Relaxed structures: Ba2IrAgC

In Ba2IrAgC, every Ir atom was replaced by Cu, Ru or Pd. Each began in the structure of Ba2IrAgC, and the atoms and the lattice relaxed within its symmetry.

Ba2IrAgC (P4/mmm), relaxed in SOGGA (VASP):
{"group": "P4/mmm", "cell": {"a": 5.734, "c": 3.843}, "sites": [["Ag", "1c", 0.5, 0.5, 0], ["Ba", "2e", 0, 0.5, 0.5], ["C", "1b", 0, 0, 0.5], ["Ir", "1a", 0, 0, 0]]}

Ba2CuAgC (P4/mmm), relaxed in PBEsol (our DFT code):
{"group": "P4/mmm", "cell": {"a": 5.801, "c": 3.689}, "sites": [["Ag", "1c", 0.5, 0.5, 0], ["Ba", "2e", 0, 0.5, 0.5], ["C", "1b", 0, 0, 0.5], ["Cu", "1a", 0, 0, 0]]}

Ba2CuAgC (P4/mmm), relaxed in SOGGA (VASP):
{"group": "P4/mmm", "cell": {"a": 5.769, "c": 3.686}, "sites": [["Ag", "1c", 0.5, 0.5, 0], ["Ba", "2e", 0, 0.5, 0.5], ["C", "1b", 0, 0, 0.5], ["Cu", "1a", 0, 0, 0]]}

Ba2CuAgC (P4/mmm), relaxed in LDA (SIESTA):
{"group": "P4/mmm", "cell": {"a": 5.733, "c": 3.662}, "sites": [["Ag", "1c", 0.5, 0.5, 0], ["Ba", "2e", 0, 0.5, 0.5], ["C", "1b", 0, 0, 0.5], ["Cu", "1a", 0, 0, 0]]}

Ba2RuAgC (P4/mmm), unstable to distortion according to a learned potential, relaxed in PBEsol (our DFT code):
{"group": "P4/mmm", "cell": {"a": 5.749, "c": 3.852}, "sites": [["Ag", "1c", 0.5, 0.5, 0], ["Ba", "2e", 0, 0.5, 0.5], ["C", "1b", 0, 0, 0.5], ["Ru", "1a", 0, 0, 0]]}

Ba2RuAgC (P4/mmm), unstable to distortion according to a learned potential, relaxed in SOGGA (VASP):
{"group": "P4/mmm", "cell": {"a": 5.713, "c": 3.843}, "sites": [["Ag", "1c", 0.5, 0.5, 0], ["Ba", "2e", 0, 0.5, 0.5], ["C", "1b", 0, 0, 0.5], ["Ru", "1a", 0, 0, 0]]}

Ba2RuAgC (P4/mmm), unstable to distortion according to a learned potential, relaxed in LDA (SIESTA):
{"group": "P4/mmm", "cell": {"a": 5.672, "c": 3.849}, "sites": [["Ag", "1c", 0.5, 0.5, 0], ["Ba", "2e", 0, 0.5, 0.5], ["C", "1b", 0, 0, 0.5], ["Ru", "1a", 0, 0, 0]]}

Ba2PdAgC (P4/mmm), relaxed in PBEsol (our DFT code):
{"group": "P4/mmm", "cell": {"a": 5.792, "c": 3.875}, "sites": [["Ag", "1c", 0.5, 0.5, 0], ["Ba", "2e", 0, 0.5, 0.5], ["C", "1b", 0, 0, 0.5], ["Pd", "1a", 0, 0, 0]]}

Ba2PdAgC (P4/mmm), relaxed in SOGGA (VASP):
{"group": "P4/mmm", "cell": {"a": 5.763, "c": 3.86}, "sites": [["Ag", "1c", 0.5, 0.5, 0], ["Ba", "2e", 0, 0.5, 0.5], ["C", "1b", 0, 0, 0.5], ["Pd", "1a", 0, 0, 0]]}

Ba2PdAgC (P4/mmm), relaxed in LDA (SIESTA):
{"group": "P4/mmm", "cell": {"a": 5.721, "c": 3.864}, "sites": [["Ag", "1c", 0.5, 0.5, 0], ["Ba", "2e", 0, 0.5, 0.5], ["C", "1b", 0, 0, 0.5], ["Pd", "1a", 0, 0, 0]]}
